Computed properties of In3GaAlAs3Sb2 (Cm)

In3GaAlAs3Sb2 was derived from Ga4AlAs3Sb2 (R3m; itself made from GaAs by substitution) by replacing 75% of the Ga by In in an ordered pattern.

Structure relaxed by r2SCAN in the program VASP. Relaxed separately: PBEsol (GPAW) and the machine-learned potential MACE-MPA-0+D3(BJ).

Computing times, on virtual CPUs of a shared Intel Xeon server
Method | k-points | One run
r2SCAN (VASP) | 5×3×5 | not given
r2SCAN (GPAW) | 5×3×5 | 58 min on 8 CPUs
PBEsol (GPAW) | 5×3×5 | 12 min on 8 CPUs
HSE06 (VASP) | 3×2×3 | not given
MACE-MPA-0+D3(BJ) | n/a | under 1 s on 1 CPU
One run is the wall time to compute the 20-atom cell from scratch, at fixed geometry with those k-points, plus any analysis of its bands, orbitals and charges, which differs between methods.

The crystal is monoclinic (Cm). Its primitive cell in fractional coordinates:
a, b, c = 4.318, 7.504, 17.882 Å; α, β, γ = 93.93°, 96.93°, 90°
Al 0.0965 0.6999 0.193
Al 0.598 0.1995 0.196
In 0.0032 0.0043 0.0063
In 0.503 0.499 0.0059
In 0.4062 0.8005 0.8124
In 0.3003 0.1022 0.6007
In 0.6913 0.8898 0.3825
In 0.1911 0.4012 0.3822
Ga 0.9076 0.3041 0.8152
Ga 0.8011 0.5953 0.6023
As 0.9284 0.9904 0.8569
As 0.4283 0.4634 0.8567
As 0.6165 0.8707 0.233
As 0.1165 0.375 0.2331
As 0.0273 0.6772 0.0545
As 0.529 0.1767 0.058
Sb 0.8318 0.2883 0.6637
Sb 0.3263 0.7634 0.6526
Sb 0.2215 0.0764 0.443
Sb 0.726 0.5728 0.4521

At 0 K, MACE-MPA-0+D3(BJ) finds no imaginary vibration in a supercell of 40 atoms. Its r2SCAN energy of mixing from Ga4AlAs3Sb2 and In4AlAs3Sb2 in the R3m structure is +10 meV/atom.

Method | Formation energy (eV/atom) | Volume per atom (Å³) | Bulk modulus (GPa)
r2SCAN | −0.317 | 28.69 | n/a
PBEsol | −0.162 | 28.28 | n/a
MACE-MPA-0+D3(BJ) | −0.137 | 28.42 | 54

It has no band gap in r2SCAN.